Relaxed structures: MgCdBr4

In a sheet of MgCdBr4, every Cd atom was replaced by Mn, Zn or Hg. Each began in the structure of MgCdBr4, and the atoms and the in-plane lattice relaxed within its symmetry.

A sheet of MgMnBr4, spin-polarized, relaxed in PBEsol (VASP):
6
Lattice="0 -6.5867 0 3.8047 0 0 0 0 16.0328" pbc="T T F"
Br 1.902 -5.486 6.512
Br 0 -2.202 6.515
Mn 1.902 -3.293 8.016
Mg 0 0 8.016
Br 0 -4.384 9.518
Br 1.902 -1.101 9.52

A sheet of MgZnBr4, relaxed in PBEsol (VASP):
6
Lattice="0 -6.5214 0 3.7624 0 0 0 0 15.9815" pbc="T T F"
Br 1.881 -5.403 6.49
Br 0 -2.21 6.513
Zn 1.881 -3.261 7.991
Mg 0 0 7.991
Br 0 -4.311 9.468
Br 1.881 -1.118 9.491

A sheet of MgHgBr4, relaxed in PBEsol (VASP):
6
Lattice="0 -6.8309 0 3.9117 0 0 0 0 16.141" pbc="T T F"
Br 1.956 -5.796 6.542
Br 0 -2.182 6.507
Hg 1.956 -3.415 8.07
Mg 0 0 8.07
Br 0 -4.649 9.634
Br 1.956 -1.034 9.599

A sheet of MgZnBr4, held on the lattice of MgCdBr4, relaxed in PBEsol (VASP):
6
Lattice="0 -6.7585 0 3.8906 0 0 0 0 16.1123" pbc="T T F"
Br 1.945 -5.591 6.61
Br 0 -2.297 6.625
Zn 1.945 -3.379 8.056
Mg 0 0 8.056
Br 0 -4.462 9.487
Br 1.945 -1.167 9.502
